Relaxed structures: BeZnTe2

In BeZnTe2, one Zn atom in 8 (site 2 of 2) was replaced by Al, Cu or In. All runs used one cell of 32 atoms, in which the atoms and the lattice relaxed.

BeZnTe2 (started in Cm), relaxed in r2SCAN+rVV10:
32
Lattice="6.8544 -6.2005 -0.0039 5.6395 2.0671 7.0912 -8.069 -2.0664 7.0983" pbc="T T T"
Te 0.588 -2.067 1.482
Zn 3.181 -2.067 1.854
Te 3.888 -4.134 3.288
Be 6.311 -4.133 3.635
Be -0.543 -2.067 3.639
Te 0.13 -4.134 4.834
Te 6.984 -2.067 4.83
Te 0.13 0 4.834
Be 2.533 -4.133 5.33
Be -4.321 -2.067 5.333
Be 2.533 0 5.33
Te 3.074 -6.2 6.572
Te -3.78 -4.134 6.576
Te 9.928 -4.134 6.569
Te 3.074 -2.067 6.572
Zn -1.209 -4.133 7.098
Zn -8.063 -2.066 7.101
Zn 5.646 -2.066 7.094
Zn -1.209 0.001 7.098
Te -0.627 -6.2 8.577
Te 6.228 -4.133 8.573
Te -0.627 -2.066 8.577
Zn 1.966 -6.2 8.948
Zn 8.82 -4.133 8.945
Zn 1.966 -2.066 8.949
Te 2.674 -4.133 10.383
Te -4.181 -2.066 10.387
Te 2.674 0 10.383
Be 5.096 -4.133 10.73
Be -1.758 -2.066 10.734
Te -1.085 0 11.929
Be 1.318 -4.133 12.424

Al substituting for Zn (site 2 of 2) in BeZnTe2 (Cm), 1 in 8, relaxed in r2SCAN:
32
Lattice="6.8578 -6.2382 -0.0478 5.6133 2.0974 7.2398 -8.0403 -1.9925 7.2247" pbc="T T T"
Zn 6.855 -6.234 -0.032
Te 0.563 -2.072 1.511
Zn 3.18 -2.056 1.885
Te 3.882 -4.149 3.311
Be 6.304 -4.143 3.663
Be -0.525 -2.049 3.702
Te 0.135 -4.128 4.896
Te 6.949 -2.074 4.912
Te 0.122 0.023 4.915
Be 2.548 -4.167 5.345
Be 2.532 0.042 5.379
Be -4.33 -2.015 5.48
Te 9.895 -4.155 6.644
Te 3.071 -2.078 6.578
Te 3.089 -6.193 6.662
Te -3.766 -4.088 6.702
Zn 5.677 -6.167 7.172
Zn -1.173 -4.105 7.201
Zn 5.648 -2.042 7.221
Te -0.616 -6.16 8.712
Te 6.202 -4.117 8.721
Te -0.592 -2.018 8.743
Zn 1.995 -6.134 9.06
Zn 8.821 -4.095 9.055
Al 2.065 -1.958 9.092
Te 2.65 -4.079 10.602
Te -4.157 -1.968 10.564
Te 2.636 0.107 10.677
Be 5.102 -4.088 10.908
Be -1.731 -1.989 10.942
Te -1.108 0.082 12.177
Be 1.3 -4.051 12.664

Al substituting for Zn (site 2 of 2) in BeZnTe2 (Cm), 1 in 8, relaxed in PBEsol (doubtful: it relaxed to a cell whose proportions differ from the given one's by over 8%):
32
Lattice="6.8049 -6.1763 -0.0489 5.5628 2.0707 7.1276 -8.0202 -2.0171 7.1677" pbc="T T T"
Zn 6.802 -6.171 -0.041
Te 0.561 -2.053 1.5
Zn 3.16 -2.04 1.859
Te 3.843 -4.113 3.286
Be 6.248 -4.107 3.62
Be -0.531 -2.05 3.663
Te 0.117 -4.107 4.847
Te 6.894 -2.056 4.836
Te 0.108 0.011 4.851
Be 2.507 -4.144 5.295
Be 2.495 0.041 5.308
Be -4.322 -2.039 5.412
Te 9.807 -4.111 6.544
Te 3.041 -2.057 6.498
Te 3.037 -6.164 6.578
Te -3.775 -4.083 6.637
Zn 5.606 -6.136 7.079
Zn -1.202 -4.103 7.122
Zn 5.601 -2.038 7.122
Te -0.656 -6.139 8.635
Te 6.129 -4.1 8.615
Te -0.654 -2.031 8.655
Zn 8.73 -4.073 8.93
Zn 1.939 -6.124 8.957
Al 1.993 -1.994 8.978
Te 2.603 -4.09 10.49
Te -4.175 -1.993 10.47
Te 2.6 0.074 10.523
Be 5.034 -4.081 10.776
Be -1.769 -2.012 10.83
Te -1.134 0.042 12.026
Be 1.247 -4.054 12.515

Al substituting for Zn (site 2 of 2) in BeZnTe2 (Cm), 1 in 8, relaxed in r2SCAN+rVV10:
32
Lattice="6.824 -6.2107 -0.051 5.5815 2.0875 7.2116 -7.9978 -1.9767 7.1971" pbc="T T T"
Zn 6.824 -6.204 -0.037
Te 0.559 -2.061 1.504
Zn 3.164 -2.046 1.876
Te 3.861 -4.128 3.296
Be 6.272 -4.124 3.647
Be -0.522 -2.038 3.687
Te 0.134 -4.107 4.874
Te 6.911 -2.066 4.892
Te 0.12 0.024 4.895
Be 2.534 -4.149 5.324
Be 2.518 0.043 5.359
Be -4.309 -2.004 5.461
Te 3.075 -6.163 6.635
Te 9.842 -4.137 6.618
Te 3.054 -2.068 6.555
Te -3.745 -4.065 6.677
Zn 5.653 -6.135 7.139
Zn -1.162 -4.079 7.17
Zn 5.622 -2.03 7.191
Te -0.612 -6.126 8.677
Te 6.168 -4.096 8.685
Te -0.589 -2.003 8.709
Zn 1.985 -6.102 9.02
Zn 8.774 -4.075 9.015
Al 2.055 -1.946 9.055
Te -4.137 -1.953 10.522
Te 2.633 -4.058 10.557
Te 2.617 0.11 10.632
Be 5.075 -4.067 10.863
Be -1.721 -1.974 10.9
Te -1.106 0.085 12.13
Be 1.293 -4.027 12.616

Cu substituting for Zn (site 2 of 2) in BeZnTe2 (Cm), 1 in 8, relaxed in r2SCAN:
32
Lattice="6.8895 -6.1815 -0.0032 5.6696 2.0611 7.1286 -8.0915 -2.0402 7.1136" pbc="T T T"
Te 0.591 -2.068 1.49
Zn 3.189 -2.058 1.855
Te 3.914 -4.132 3.301
Be -0.56 -2.056 3.65
Be 6.347 -4.119 3.653
Te 0.144 -4.109 4.857
Te 7.025 -2.059 4.855
Te 0.135 -0.002 4.862
Be -4.321 -2.039 5.326
Be 2.559 -4.088 5.353
Be 2.551 -0.017 5.361
Te 3.104 -6.164 6.595
Te -3.78 -4.1 6.594
Te 9.988 -4.124 6.598
Te 3.07 -2.061 6.645
Zn -1.2 -4.067 7.131
Zn 5.639 -2.06 7.105
Zn -8.084 -2.039 7.112
Zn -1.211 -0.016 7.137
Te -0.607 -6.155 8.607
Te 6.272 -4.116 8.612
Te -0.55 -2.044 8.631
Zn 1.995 -6.126 8.98
Zn 8.869 -4.154 8.985
Cu 1.982 -2.05 8.977
Te 2.704 -4.048 10.405
Te -4.182 -2.034 10.425
Te 2.692 -0.055 10.412
Be -1.744 -2.036 10.746
Be 5.12 -4.101 10.772
Te -1.071 0.017 11.974
Be 1.354 -4.092 12.449

Cu substituting for Zn (site 2 of 2) in BeZnTe2 (Cm), 1 in 8, relaxed in PBEsol (doubtful: it relaxed to a cell whose proportions differ from the given one's by over 8%):
32
Lattice="6.8304 -6.1242 -0.0017 5.6224 2.0419 7.066 -8.0204 -2.021 7.0481" pbc="T T T"
Te 0.584 -2.05 1.481
Zn 3.163 -2.039 1.839
Te 3.885 -4.094 3.279
Be 6.293 -4.081 3.626
Be -0.555 -2.035 3.622
Te 0.147 -4.07 4.809
Te 6.97 -2.04 4.809
Te 0.139 -0.002 4.815
Be 2.537 -4.049 5.305
Be -4.283 -2.019 5.275
Be 2.53 -0.017 5.314
Te 3.075 -6.107 6.531
Te -3.75 -4.061 6.527
Te 9.9 -4.085 6.535
Te 3.036 -2.04 6.589
Zn -8.013 -2.019 7.042
Zn 5.589 -2.041 7.038
Zn -1.19 -4.027 7.063
Zn -1.201 -0.018 7.07
Te -0.602 -6.097 8.534
Te 6.217 -4.078 8.541
Te -0.535 -2.025 8.56
Zn 1.981 -6.07 8.902
Zn 8.797 -4.117 8.908
Cu 1.968 -2.032 8.895
Te 2.685 -4.004 10.313
Te -4.139 -2.016 10.336
Te 2.674 -0.062 10.319
Be 5.077 -4.064 10.68
Be -1.727 -2.018 10.654
Te -1.056 0.017 11.861
Be 1.345 -4.055 12.336

Cu substituting for Zn (site 2 of 2) in BeZnTe2 (Cm), 1 in 8, relaxed in r2SCAN+rVV10:
32
Lattice="6.8589 -6.1512 -0.0037 5.6442 2.0513 7.0976 -8.0553 -2.0291 7.0821" pbc="T T T"
Te 0.588 -2.058 1.483
Zn 3.175 -2.048 1.846
Te 3.897 -4.112 3.286
Be 6.318 -4.099 3.637
Be -0.558 -2.045 3.635
Te 0.144 -4.088 4.836
Te 6.995 -2.049 4.834
Te 0.135 -0.001 4.841
Be 2.548 -4.067 5.329
Be -4.301 -2.028 5.303
Be 2.54 -0.017 5.339
Te 3.091 -6.133 6.566
Te -3.763 -4.078 6.565
Te 9.944 -4.104 6.569
Te 3.056 -2.05 6.619
Zn -1.194 -4.045 7.097
Zn -8.047 -2.027 7.078
Zn 5.614 -2.049 7.072
Zn -1.205 -0.015 7.104
Te -0.604 -6.124 8.568
Te 6.244 -4.095 8.574
Te -0.546 -2.033 8.594
Zn 1.985 -6.095 8.94
Zn 8.83 -4.134 8.944
Cu 1.972 -2.039 8.936
Te 2.692 -4.026 10.358
Te -4.163 -2.023 10.379
Te 2.679 -0.056 10.366
Be 5.097 -4.08 10.725
Be -1.737 -2.025 10.7
Te -1.066 0.018 11.921
Be 1.349 -4.07 12.394

In substituting for Zn (site 2 of 2) in BeZnTe2 (Cm), 1 in 8, spin-polarized, relaxed in r2SCAN:
32
Lattice="6.9243 -6.2564 -0.0071 5.6913 2.0829 7.2246 -8.1528 -2.083 7.2397" pbc="T T T"
Zn 0.009 -0.004 0.02
Te 0.574 -2.091 1.529
Zn 3.2 -2.086 1.893
Te 3.931 -4.188 3.289
Be 6.373 -4.172 3.685
Be -0.527 -2.058 3.744
Te 0.124 -4.164 4.935
Te 7.069 -2.095 4.905
Te 0.139 0.024 4.944
Be 2.565 -4.185 5.33
Be 2.568 0.038 5.358
Be -4.372 -2.07 5.524
Te 3.242 -2.083 6.398
Te 3.073 -6.196 6.708
Te -3.846 -4.191 6.725
Te 10.024 -4.213 6.726
Zn 5.662 -6.212 7.207
Zn -1.256 -4.203 7.22
Zn 5.753 -2.089 7.214
Te -0.63 -6.251 8.746
Te -0.85 -2.077 8.708
Te 6.272 -4.173 8.755
Zn 1.988 -6.235 9.111
Zn 8.895 -4.194 9.109
In 2.033 -2.092 9.056
Te -4.251 -2.065 10.55
Te 2.748 -4.322 10.756
Te 2.729 0.142 10.757
Be 5.178 -4.198 10.977
Be -1.819 -2.085 10.953
Te -1.084 -0.021 12.192
Be 1.314 -4.21 12.727

In substituting for Zn (site 2 of 2) in BeZnTe2 (Cm), 1 in 8, spin-polarized, relaxed in PBEsol (doubtful):
32
Lattice="6.8578 -6.194 -0.0059 5.6384 2.0627 7.1669 -8.071 -2.0597 7.1762" pbc="T T T"
Zn 0.007 0 0.014
Te 0.569 -2.067 1.519
Zn 3.178 -2.062 1.882
Te 3.897 -4.146 3.275
Te -2.928 -1.918 3.509
Be 6.311 -4.129 3.661
Be -0.514 -2.041 3.711
Te 0.128 -4.124 4.887
Te 6.996 -2.072 4.865
Te 0.141 0.023 4.893
Be 2.539 -4.153 5.287
Be 2.542 0.049 5.317
Be -4.331 -2.056 5.475
Te 3.197 -2.061 6.351
Te 3.046 -6.145 6.639
Te 9.924 -4.159 6.659
Te -3.81 -4.145 6.663
Zn 5.616 -6.15 7.138
Zn -1.238 -4.165 7.152
Zn 5.698 -2.067 7.159
Te -0.837 -2.058 8.638
Te -0.624 -6.187 8.678
Te 6.209 -4.133 8.687
Zn 1.978 -6.172 9.029
Zn 8.814 -4.147 9.03
In 2.022 -2.066 8.986
Te -4.198 -2.039 10.473
Te 2.725 -4.274 10.674
Be 5.136 -4.152 10.886
Be -1.792 -2.061 10.869
Te -1.069 -0.018 12.084
Be 1.297 -4.155 12.62

In substituting for Zn (site 2 of 2) in BeZnTe2 (Cm), 1 in 8, spin-polarized, relaxed in r2SCAN+rVV10:
32
Lattice="6.8907 -6.2244 -0.0068 5.6628 2.071 7.1928 -8.1132 -2.0726 7.2092" pbc="T T T"
Zn 0.01 -0.002 0.018
Te 0.569 -2.079 1.523
Zn 3.183 -2.075 1.886
Te 3.911 -4.17 3.272
Be 6.34 -4.152 3.67
Be -0.525 -2.049 3.729
Te 0.124 -4.143 4.914
Te 7.033 -2.085 4.883
Te 0.138 0.024 4.922
Be 2.553 -4.166 5.305
Be 2.555 0.041 5.334
Be -4.351 -2.062 5.506
Te 3.229 -2.072 6.366
Te 3.057 -6.163 6.679
Te -3.828 -4.17 6.7
Te 9.974 -4.193 6.699
Zn 5.636 -6.179 7.172
Zn -1.247 -4.184 7.187
Zn 5.729 -2.079 7.183
Te -0.626 -6.219 8.71
Te 6.239 -4.152 8.718
Te -0.849 -2.066 8.669
In 2.022 -2.086 9.01
Zn 1.98 -6.198 9.071
Zn 8.849 -4.181 9.068
Te -4.231 -2.053 10.504
Te 2.734 -4.298 10.714
Te 2.712 0.134 10.712
Be 5.154 -4.176 10.932
Be -1.81 -2.075 10.909
Te -1.08 -0.023 12.14
Be 1.304 -4.189 12.677
